V2IrCo (R-3m)

V2IrCo was derived from Ti2IrCo (Fm-3m) by replacing Ti by V.

We optimised the atoms and lattice with plane-wave PBEsol in our DFT code, keeping the symmetry. For comparison we relaxed it with the hybrid HSE06 (our DFT code).

Computing times, on virtual CPUs of a shared AMD EPYC server
Method | k-points | One run
PBEsol (our DFT code) | 10×10×10 | 1.9 min on 1 CPU
OFR2 (VASP) | 10×10×10 | not given
r2SCAN (our DFT code) | 10×10×10 | 2 min on 1 CPU
HSE06 (our DFT code) | 8×8×8 | 54 s on 16 CPUs
HSE12s (our DFT code) | 8×8×8 | 77 s on 16 CPUs
PBEsol+DMFT (w2dynamics) | 14×14×14 | not given
One run is the wall time to compute the 8-atom cell from scratch, at fixed geometry with those k-points, plus any analysis of its bands, orbitals and charges, which differs between methods. DMFT's k-points and times are for primitive cells, which can have fewer atoms, and one run covers its bands and all the iterations of its loop.

A machine-learned potential finds that this structure, once disturbed, distorts and gains at least 135 meV per atom. The relaxed crystal lies within 0.1 Å of the higher symmetry Fm-3m. In a test of crystals so near a higher symmetry, about one in twenty had stopped over 1 meV per atom short of its minimum. HSE06 tends to make a metal's bands too wide and its moments too large, so a GGA is often nearer to measurement. The density of states is a broadened average over interpolated bands, and can be 20% or more from the value at the Fermi level itself. Bulk V2IrCo was computed with one antiparallel order, which can lower its symmetry. At its relaxed geometry under PBEsol, the parallel order ends about 55 meV per magnetic atom lower, so the moment, gap and stability given are not the ground state's.

Method | Formation energy (eV/atom) | Spin moment per atom (μB) | Volume per atom (Å³) | Density of states within 0.4 eV of E_F (states/eV per atom)
PBEsol | −0.167 | 0.00 | 12.73 | 1.73
HSE06 | n/a | 0.52 | n/a | 0.53

It has no band gap in PBEsol, and the states at the Fermi level are mainly V d. It has none in HSE06 or HSE12s either. The hybrid HSE12s in our DFT code disagrees on the spin moment per atom, giving 0.89 μB. Dynamical mean-field theory (PBEsol+DMFT in w2dynamics; U = 7.3 eV and J = 0.88 eV on Co d; U = 4.9 eV and J = 0.64 eV on V d) describes the paramagnet at 600 K. Such results depend on U and J. The paramagnet is a metal whose quasiparticles are damped, so its mass enhancement is rough. It has a mass enhancement of 2.3 and unscreened d moments of up to 1.0 μB.

At 0 K, PBEsol finds it unstable in this magnetic order, though r2SCAN in our DFT code finds no imaginary vibration at the zone centre.

The crystal is trigonal (R-3m). Its 8-atom cell in JSON:
{"lattice_angstrom": [[-2.9357, 0.0, -2.9357], [0.0, -2.9357, -2.9357], [-2.9602, -5.896, 2.9602]], "species": ["V", "V", "V", "V", "Co", "Co", "Ir", "Ir"], "fractional": [[0.6253, 0.7494, 0.8759], [0.8747, 0.2507, 0.624], [0.1253, 0.7493, 0.376], [0.3747, 0.2506, 0.1241], [0.0, 0.0, 0.0], [0.5, 0.0, 0.5], [0.25, 0.5, 0.7501], [0.75, 0.5, 0.2499]]}